In2AlNAs2 (I-4m2)

This crystal was modelled from In2AlPAs2 (I-4m2; itself made from InAs by substitution) by replacing P by N.

How was it computed?
PBE: plane-wave DFT (VASP), gave the structure
PET-MAD-S 1.6: machine-learned potential, relaxed for itself

Computing times, on virtual CPUs of a shared server
Method | k-points | One run
PBE (VASP) | 6×6×6 | 2.3 min on 1 CPU
PET-MAD-S 1.6 | n/a | under 1 s on 1 CPU
One run is the wall time to compute the 6-atom cell from scratch, at fixed geometry with those k-points, plus any analysis of its bands, orbitals and charges, which differs between methods.

Where are the atoms?
Tetragonal, I-4m2 (No. 119), with a = 4.001 Å, c = 16.883 Å
Al 2c (0, 1/2, 1/4)
N 2b (0, 0, 1/2)
As 4e (0, 0, 0.1657)
In 4f (1/2, 0, 0.0654)

Al has 4 As at 2.46 Å; In has 2 As at 2.62 and 2 N at 2.29 Å.

What does the calculation predict?
Property | Method and value
Formation energy (eV/atom) | PBE gives −0.081, PET-MAD-S 1.6 gives −0.244
Volume per atom (Å³) | PBE gives 22.52, PET-MAD-S 1.6 gives 21.78
Bulk modulus (GPa) | PBE gives 71, PET-MAD-S 1.6 gives 79
Highest TO phonon at Γ (cm⁻¹) | PBE gives 406, PET-MAD-S 1.6 gives 439

It has no band gap in PBE.

What is known of its stability?
At 0 K, PBE finds no imaginary vibration at the zone centre.